Al5NP3As (Imm2)

This crystal was built from In5NP3As (Imm2; itself made from InP by substitution) by replacing In by Al.

Method
Structure relaxed by r2SCAN in our DFT code. Also run on that structure: AM05 (VASP). Relaxed separately: PBEsol (our DFT code) and the machine-learned potential PET-OMat-S.

Computing times, on virtual CPUs of a shared Intel Xeon (Granite Rapids) server
Method | k-points | One run
r2SCAN (our DFT code) | 7×7×7 | 3.7 min on 1 CPU
PBEsol (our DFT code) | 7×7×7 | 2.1 min on 1 CPU
AM05 (VASP) | 7×7×7 | not given
r2SCAN+D3(BJ) (our DFT code) | 7×7×7 | 90 s on 1 CPU
PET-OMat-S | n/a | under 1 s on 1 CPU
One run is the wall time to compute the 10-atom cell from scratch, at fixed geometry with those k-points, plus any analysis of its bands, orbitals and charges, which differs between methods.

The formation energy's elemental references include orthorhombic P. The hardness isn't simulated, but is estimated as 0.151 times the shear modulus, by Teter's empirical rule. In tests on known covalent crystals, that was typically within 20% of the measured hardness, and at times 50% off. It leaves out the hardening of real samples by alloying, dopants and other defects.

Structure
The crystal is orthorhombic (Imm2). Its primitive cell in fractional coordinates:
a, b, c = 3.763, 3.763, 13.258 Å; α, β, γ = 98.16°, 81.84°, 90°
N 0.0493 0.4507 0.9014
P 0.8569 0.6431 0.2862
P 0.6339 0.8661 0.7323
P 0.4648 0.0352 0.0705
As 0.2451 0.2549 0.5097
Al 0.0184 0.9816 0.9632
Al 0.4112 0.5888 0.1777
Al 0.8028 0.1972 0.3944
Al 0.1875 0.8125 0.6251
Al 0.5802 0.4198 0.8396

Properties
Property | r2SCAN | PBEsol | PET-OMat-S | AM05
Band gap (eV) | 1.59 | 1.18 | n/a | 1.15
Formation energy (eV/atom) | −0.717 | −0.568 | −0.597 | n/a
Volume per atom (Å³) | 18.39 | 18.30 | 18.73 | n/a
Bulk modulus (GPa) | 99 | 95 | 90 | n/a
Vickers hardness estimate (GPa) | 8.4 | 7.3 | 7.4 | n/a
Harmonic-mean electron mass (m_e) | 0.334 | 0.269 | n/a | 0.269

In r2SCAN the gap is direct; the valence edge is mainly P p and As p.

Stability
At 0 K, PBEsol finds no imaginary vibration at the zone centre.